Relaxed structures: Mo3Zn

In Mo3Zn, one Zn atom in 8 was replaced by Al or Cd. All runs used one cell of 32 atoms, in which the atoms and the lattice relaxed.

Mo3Zn (Pm-3n), relaxed in r2SCAN+SOC:
{"group": "Pm-3n", "cell": {"a": 4.93}, "sites": [["Mo", "6d", 0, 0.25, 0.5], ["Zn", "2a", 0, 0, 0]]}

Mo3Zn (Pm-3n), relaxed in HSE12s:
{"group": "Pm-3n", "cell": {"a": 4.906}, "sites": [["Mo", "6d", 0, 0.25, 0.5], ["Zn", "2a", 0, 0, 0]]}

Al substituting for Zn in Mo3Zn (Pm-3n), 1 in 8, relaxed in r2SCAN:
{"group": "Im-3", "cell": {"a": 9.863}, "sites": [["Al", "2a", 0, 0, 0], ["Mo", "24g", 0, 0.1248, 0.2504], ["Mo", "24g", 0, 0.3752, 0.2498], ["Zn", "6b", 0, 0, 0.5], ["Zn", "8c", 0.25, 0.25, 0.25]]}

Al substituting for Zn in Mo3Zn (Pm-3n), 1 in 8, relaxed in PBEsol:
{"group": "Im-3", "cell": {"a": 9.806}, "sites": [["Al", "2a", 0, 0, 0], ["Mo", "24g", 0, 0.1248, 0.2505], ["Mo", "24g", 0, 0.3751, 0.2498], ["Zn", "6b", 0, 0, 0.5], ["Zn", "8c", 0.25, 0.25, 0.25]]}

Al substituting for Zn in Mo3Zn (Pm-3n), 1 in 8, relaxed in r2SCAN+SOC:
{"group": "Im-3", "cell": {"a": 9.864}, "sites": [["Al", "2a", 0, 0, 0], ["Mo", "24g", 0, 0.1248, 0.2504], ["Mo", "24g", 0, 0.3752, 0.2498], ["Zn", "6b", 0, 0, 0.5], ["Zn", "8c", 0.25, 0.25, 0.25]]}

Al substituting for Zn in Mo3Zn (Pm-3n), 1 in 8, relaxed in HSE06:
{"group": "Im-3", "cell": {"a": 9.828}, "sites": [["Al", "2a", 0, 0, 0], ["Mo", "24g", 0, 0.1247, 0.2501], ["Mo", "24g", 0, 0.3753, 0.2497], ["Zn", "6b", 0, 0, 0.5], ["Zn", "8c", 0.25, 0.25, 0.25]]}

Al substituting for Zn in Mo3Zn (Pm-3n), 1 in 8, relaxed in HSE12s:
{"group": "Im-3", "cell": {"a": 9.813}, "sites": [["Al", "2a", 0, 0, 0], ["Mo", "24g", 0, 0.1245, 0.25], ["Mo", "24g", 0, 0.3755, 0.2497], ["Zn", "6b", 0, 0, 0.5], ["Zn", "8c", 0.25, 0.25, 0.25]]}

Cd substituting for Zn in Mo3Zn (Pm-3n), 1 in 8, relaxed in r2SCAN:
{"group": "Im-3", "cell": {"a": 9.895}, "sites": [["Cd", "2a", 0, 0, 0], ["Mo", "24g", 0, 0.127, 0.255], ["Mo", "24g", 0, 0.3742, 0.2502], ["Zn", "6b", 0, 0, 0.5], ["Zn", "8c", 0.25, 0.25, 0.25]]}

Cd substituting for Zn in Mo3Zn (Pm-3n), 1 in 8, relaxed in PBEsol:
{"group": "Im-3", "cell": {"a": 9.837}, "sites": [["Cd", "2a", 0, 0, 0], ["Mo", "24g", 0, 0.1266, 0.2549], ["Mo", "24g", 0, 0.3745, 0.2503], ["Zn", "6b", 0, 0, 0.5], ["Zn", "8c", 0.25, 0.25, 0.25]]}

Cd substituting for Zn in Mo3Zn (Pm-3n), 1 in 8, relaxed in r2SCAN+SOC:
{"group": "Im-3", "cell": {"a": 9.897}, "sites": [["Cd", "2a", 0, 0, 0], ["Mo", "24g", 0, 0.1269, 0.2549], ["Mo", "24g", 0, 0.3742, 0.2501], ["Zn", "6b", 0, 0, 0.5], ["Zn", "8c", 0.25, 0.25, 0.25]]}
